Crystal record: NaLaTi2O6 (Imm2)

NaLaTi2O6 was modelled from NaLaZr2O6 (P4/mmm; itself made from SrTiO3 by substitution) by replacing Zr by Ti, then relaxing it anew from a structure of space group Imm2.

How was it computed?
VASP relaxed the cell in r2SCAN, with PBE PAW potentials (O, Na_pv, Ti_sv, La), a 520 eV cutoff, Gaussian smearing of 0.02 eV. That geometry also served for the hybrid HSE06 (VASP). A copy was also relaxed with PBE (VASP).

Computing times, on virtual CPUs of a shared server
Method | k-points | Work | Runs | Total CPU time
r2SCAN (VASP) | 5×5×5 to 6×6×6 | 3 cells of 10 atoms, relaxed | 23 | 70 min
PBE (VASP) | 5×5×5 to 6×6×6 | 3 cells of 10 atoms, relaxed | 18 | 21 min
LAK (VASP) | 5×5×5 to 6×6×6 | 3 cells of 10 atoms, fixed geometry | 9 | 35 min
HSE06 (VASP) | 3×3×3 or 4×4×2 | 3 cells of 10 atoms, fixed geometry | 3 | 58 min
This crystal was computed as one of a series. A total includes any relaxation, mostly from another method's geometry, and further runs for band edges, spin states, other properties or references, whose cells and meshes can differ.

Where are the atoms?
data_NaLaTi2O6
_symmetry_space_group_name_H-M 'Imm2'
_symmetry_Int_Tables_number 44
_cell_length_a 5.474
_cell_length_b 7.687
_cell_length_c 5.48
_cell_angle_alpha 90
_cell_angle_beta 90
_cell_angle_gamma 90
loop_
_atom_site_label
_atom_site_fract_x
_atom_site_fract_y
_atom_site_fract_z
O1 0.2489 0.2855 0.2506
O2 0 0 0.0658
O3 0.5 0 0.431
Na1 0 0 0.5069
Ti1 0 0.249 0
La1 0 0.5 0.494

What is known of its stability?
At 0 K, the machine-learned potential MACE-MPA-0 finds it unstable, with imaginary vibration at the zone centre (down to 99i cm⁻¹). In r2SCAN another structure, of space group P4/mmm, lies 11 meV/atom lower.

What does the calculation predict?
Method | Band gap (eV) | Formation energy (eV/atom) | Volume per atom (Å³) | Harmonic-mean electron mass (m_e)
r2SCAN | 2.46 | −3.368 | 11.53 | n/a
HSE06 | 3.46 | n/a | n/a | n/a
PBE | 2.07 | −3.049 | 11.79 | 0.817

In r2SCAN the gap is nearly direct; the valence edge is mainly O p; the conduction edge is mainly Ti d.

What has been measured?
A sample of this composition has been made, with a cell that fits R-3c (Jimenez et al., 2009).